Relaxed structures: CdZn2S3

In CdZn2S3, one Zn atom in 8 (site 2 of 2) was replaced by Li or Hg. All runs used one cell of 24 atoms, in which the atoms and the lattice relaxed.

CdZn2S3 (R3), relaxed in PBE (GPAW):
{"group": "R3", "cell": {"a": 6.849, "c": 19.468}, "sites": [["Cd", "3a", 0, 0, 0.5026], ["Cd", "3a", 0, 0, 0.8292], ["S", "3a", 0, 0, 0.0428], ["S", "3a", 0, 0, 0.3719], ["S", "3a", 0, 0, 0.6991], ["S", "9b", 0.0211, 0.6716, 0.8792], ["Zn", "3a", 0, 0, 0.1662], ["Zn", "9b", 0.0057, 0.6722, 0.0003]]}

Li substituting for Zn (site 2 of 2) in CdZn2S3 (R3), 1 in 8, relaxed in PBE (GPAW):
24
Lattice="3.4024 5.8932 0 6.8048 0 0 -3.4024 1.9644 -13.1107" pbc="T T T"
Zn 4.499 3.924 -13.105
Zn 1.149 5.928 -13.105
Zn 4.56 7.828 -13.105
S 3.402 1.964 -12.392
S 0 3.929 -12.428
S 3.402 5.893 -12.326
Li 3.402 1.964 -9.965
Cd 0 3.929 -9.849
Cd 3.402 5.893 -9.738
S 1.269 1.988 -8.892
S 4.49 3.8 -8.892
S 1.046 5.998 -8.892
Zn 1.135 1.989 -6.574
Zn 4.558 3.916 -6.574
Zn 7.917 5.881 -6.574
S 3.402 5.893 -5.855
S 3.402 1.964 -5.806
S 6.805 3.929 -5.699
Cd 3.402 1.964 -3.287
Zn 6.805 3.929 -3.327
Cd 3.402 5.893 -3.324
S 1.06 2.08 -2.372
S 4.674 3.935 -2.372
S 7.875 5.771 -2.372

Hg substituting for Zn (site 2 of 2) in CdZn2S3 (R3), 1 in 8, relaxed in PBE (GPAW):
24
Lattice="3.4467 5.9698 0 6.8934 0 0 -3.4467 1.9899 -13.1344" pbc="T T T"
S 3.447 1.99 -12.503
S 0 3.98 -12.484
S 3.447 5.97 -12.383
Hg 3.447 1.99 -9.939
Cd 0 3.98 -9.94
Cd 3.447 5.97 -9.825
S 1.13 2.017 -8.859
S 4.628 3.983 -8.859
S 1.135 5.94 -8.859
Zn 1.14 2.014 -6.507
Zn 4.62 3.975 -6.507
Zn 8.026 5.95 -6.507
S 3.447 1.99 -5.834
S 3.447 5.97 -5.839
S 6.893 3.98 -5.68
Cd 3.447 1.99 -3.294
Zn 6.893 3.98 -3.295
Cd 3.447 5.97 -3.298
S 1.083 2.104 -2.402
S 4.728 3.98 -2.402
S 7.976 5.855 -2.402
Zn 8.028 2.025 -0.048
Zn 4.633 3.975 -0.048
Zn 8.019 5.94 -0.048
